CdHgZn4S4Se2 (Cm)

CdHgZn4S4Se2 was derived from HgZn2S2Se (Imm2; itself made from ZnS by substitution) by replacing 50% of the Hg by Cd in an ordered pattern.

We optimised the atoms and lattice with plane-wave HSE06 in our DFT code, keeping the symmetry. For comparison we relaxed it with r2SCAN (our DFT code) and the machine-learned potential SevenNet-l3i5.

Computing times, on virtual CPUs of a shared AMD EPYC server
Method | k-points | One run
HSE06 (our DFT code) | 3×3×3 | 76 s on 2 CPUs
r2SCAN (our DFT code) | 5×4×5 | 2.2 min on 1 CPU
TM (VASP) | 5×4×5 | not given
GLLB-SC (GPAW) | 5×4×5 | not given
DSH (our DFT code) | 3×2×3 | 1.8 min on 1 CPU
SevenNet-l3i5 | n/a | under 1 s on 1 CPU
One run is the wall time to compute the 12-atom cell from scratch, at fixed geometry with those k-points, plus any analysis of its bands, orbitals and charges, which differs between methods. One run of DSH (our DFT code) leaves out the run for its permittivity. Semilocal runs correct the energies, forces and stresses of HSE06 (our DFT code) for a coarse k-mesh, and a single run's time leaves them out.

Spin-orbit coupling is left out of the properties listed below, though the crystal holds Hg. The formation energy's elemental references include the S8 molecule.

Property | HSE06 | r2SCAN | SevenNet-l3i5
Band gap (eV) | 1.85 | 1.30 | n/a
Formation energy (eV/atom) | −0.788 | −0.791 | −0.640
Volume per atom (Å³) | 22.71 | 22.39 | 23.22
Bulk modulus (GPa) | n/a | n/a | 58
Harmonic-mean electron mass (m_e) | n/a | 0.140 | n/a
Shear modulus (GPa) | n/a | n/a | 21

In HSE06 the gap is direct in this ordered cell. LDA in the program GPAW disagrees on the band gap, giving 0.63 eV. Local-orbital LDA in the program GPAW disagrees on the band gap, giving 0.64 eV.

At 0 K, HSE06 finds no imaginary vibration at the zone centre.

The crystal is monoclinic (Cm). Its primitive cell in POSCAR format:
CdHgZn4S4Se2
1.0
-3.9743 0 -5.6781
-3.9743 0 5.678
-1.9872 6.0385 -2.839
S Zn Se Cd Hg
4 4 2 1 1
Direct
0.9546 0.8681 0.3545
0.4544 0.3678 0.3556
0.3091 0.8681 0.6455
0.81 0.3678 0.6444
0.8214 0.5037 0.3508
0.3211 0.0031 0.3507
0.6718 0.0031 0.6493
0.1722 0.5037 0.6492
0.6101 0.8942 0
0.1058 0.3899 0
0.0107 0.9893 0
0.5089 0.491 0